Computed properties of Cs4Sn3PbI12 (Im-3m)

Cs4Sn3PbI12 was built from CsSnI3 (Pm-3m) by replacing 25% of the Sn by Pb in an ordered pattern.

How was it computed?
PBEsol: plane-wave DFT (VASP), gave the structure
PET-MAD-S 1.6: machine-learned potential, relaxed for itself

Computing times, on virtual CPUs of a shared server
Method | k-points | One run
PBEsol (VASP) | 2×2×2 | 4.1 min on 2 CPUs
PET-MAD-S 1.6 | n/a | under 1 s on 1 CPU
One run is the wall time to compute the 20-atom cell from scratch, at fixed geometry with those k-points, plus any analysis of its bands, orbitals and charges, which differs between methods.

A machine-learned potential finds that this structure, once disturbed, distorts and gains at least 14 meV per atom. Spin-orbit coupling is left out of the properties listed below, though the crystal holds I and Pb. The formation energy's elemental references include the I2 molecule.

Where are the atoms?
The crystal is cubic (Im-3m). Its primitive cell in fractional coordinates:
a, b, c = 10.714, 10.714, 10.714 Å; α, β, γ = 109.47°, 109.47°, 109.47°
Pb 0 0 0
Sn 0 0.5 0.5
Sn 0.5 0 0.5
Sn 0.5 0.5 0
I 0 0.7475 0.7475
I 0 0.2525 0.2525
I 0.5 0.75 0.25
I 0.5 0.25 0.75
I 0.2525 0 0.2525
I 0.25 0.5 0.75
I 0.7475 0 0.7475
I 0.75 0.5 0.25
I 0.2525 0.2525 0
I 0.25 0.75 0.5
I 0.75 0.25 0.5
I 0.7475 0.7475 0
Cs 0.5 0 0
Cs 0.5 0.5 0.5
Cs 0 0 0.5
Cs 0 0.5 0

What does the calculation predict?
Method | Band gap (eV) | Formation energy (eV/atom) | Volume per atom (Å³) | Bulk modulus (GPa)
PBEsol | 0.38 | −1.118 | 47.34 | n/a
PET-MAD-S 1.6 | n/a | −1.232 | 48.95 | 15

In PBEsol the gap is direct in this ordered cell; the valence edge is mainly I p and Sn s; the conduction edge is mainly Sn p. Local-orbital optB88-vdW in the program CP2K disagrees on the band gap, giving 0.83 eV.

What is known of its stability?
At 0 K, PET-MAD-S 1.6 finds a vibration that is very soft or unstable.